Relaxed structures: AlSn

A uniaxial stress strained AlSn along [0001]. Positive strain is tensile. The atoms and the rest of the lattice relaxed, so that the only stress is the imposed one.

AlSn (P-6m2), -1.5% uniaxial strain along [0001], relaxed in PBE (VASP):
{"group": "P-6m2", "cell": {"a": 4.284, "c": 3.171}, "sites": [["Al", "1a", 0, 0, 0], ["Sn", "1d", "1/3", "2/3", 0.5]]}

AlSn (P-6m2), -3% uniaxial strain along [0001], relaxed in PBE (VASP):
{"group": "P-6m2", "cell": {"a": 4.306, "c": 3.122}, "sites": [["Al", "1a", 0, 0, 0], ["Sn", "1d", "1/3", "2/3", 0.5]]}

AlSn (P-6m2), -4.5% uniaxial strain along [0001], relaxed in PBE (VASP):
{"group": "P-6m2", "cell": {"a": 4.319, "c": 3.074}, "sites": [["Al", "1a", 0, 0, 0], ["Sn", "1d", "1/3", "2/3", 0.5]]}

AlSn (P-6m2), -4.5% uniaxial strain along [0001], other dimensions held, relaxed in PBE (VASP):
{"group": "P-6m2", "cell": {"a": 4.268, "c": 3.074}, "sites": [["Al", "1a", 0, 0, 0], ["Sn", "1d", "1/3", "2/3", 0.5]]}
